Relaxed structures: HfMoN2

In HfMoN2, every Mo atom was replaced by Ti, Cr or W. Each began in the structure of HfMoN2, and the atoms and the lattice relaxed within its symmetry.

HfMoN2 (P-3m1), unstable to distortion according to a learned potential, relaxed in PBEsol (GPAW):
{"group": "P-3m1", "cell": {"a": 2.927, "c": 5.77}, "sites": [["Hf", "1a", 0, 0, 0], ["Mo", "1b", 0, 0, 0.5], ["N", "2d", "1/3", "2/3", 0.7413]]}

HfMoN2 (P-3m1), unstable to distortion according to a learned potential, relaxed in PBE (CP2K):
{"group": "P-3m1", "cell": {"a": 2.967, "c": 5.79}, "sites": [["Hf", "1a", 0, 0, 0], ["Mo", "1b", 0, 0, 0.5], ["N", "2d", "1/3", "2/3", 0.7472]]}

HfTiN2 (P-3m1), relaxed in PBEsol (GPAW):
{"group": "P-3m1", "cell": {"a": 3.042, "c": 5.398}, "sites": [["Hf", "1a", 0, 0, 0], ["N", "2d", "1/3", "2/3", 0.7361], ["Ti", "1b", 0, 0, 0.5]]}

HfTiN2 (P-3m1), relaxed in PBE (CP2K):
{"group": "P-3m1", "cell": {"a": 3.079, "c": 5.408}, "sites": [["Hf", "1a", 0, 0, 0], ["N", "2d", "1/3", "2/3", 0.7418], ["Ti", "1b", 0, 0, 0.5]]}

HfCrN2 (P-3m1), spin-polarized, relaxed in PBEsol (GPAW):
{"group": "P-3m1", "cell": {"a": 3.011, "c": 5.262}, "sites": [["Cr", "1b", 0, 0, 0.5], ["Hf", "1a", 0, 0, 0], ["N", "2d", "1/3", "2/3", 0.7278]]}

HfWN2 (P-3m1), unstable to distortion according to a learned potential, relaxed in PBEsol (GPAW):
{"group": "P-3m1", "cell": {"a": 2.91, "c": 5.849}, "sites": [["Hf", "1a", 0, 0, 0], ["N", "2d", "1/3", "2/3", 0.7388], ["W", "1b", 0, 0, 0.5]]}

HfWN2 (P-3m1), unstable to distortion according to a learned potential, relaxed in PBE (CP2K):
{"group": "P-3m1", "cell": {"a": 2.933, "c": 5.866}, "sites": [["Hf", "1a", 0, 0, 0], ["N", "2d", "1/3", "2/3", 0.7406], ["W", "1b", 0, 0, 0.5]]}

HfTiN2 (P-3m1), held on the lattice of HfMoN2, relaxed in PBEsol (GPAW):
{"group": "P-3m1", "cell": {"a": 2.927, "c": 5.769}, "sites": [["Hf", "1a", 0, 0, 0], ["N", "2d", "1/3", "2/3", 0.7289], ["Ti", "1b", 0, 0, 0.5]]}

HfTiN2 (P-3m1), held on the lattice of HfMoN2, relaxed in r2SCAN (VASP):
{"group": "P-3m1", "cell": {"a": 2.957, "c": 5.755}, "sites": [["Hf", "1a", 0, 0, 0], ["N", "2d", "1/3", "2/3", 0.7311], ["Ti", "1b", 0, 0, 0.5]]}

HfTiN2 (P-3m1), held on the lattice of HfMoN2, relaxed in PBE (CP2K):
{"group": "P-3m1", "cell": {"a": 2.967, "c": 5.79}, "sites": [["Hf", "1a", 0, 0, 0], ["N", "2d", "1/3", "2/3", 0.7345], ["Ti", "1b", 0, 0, 0.5]]}
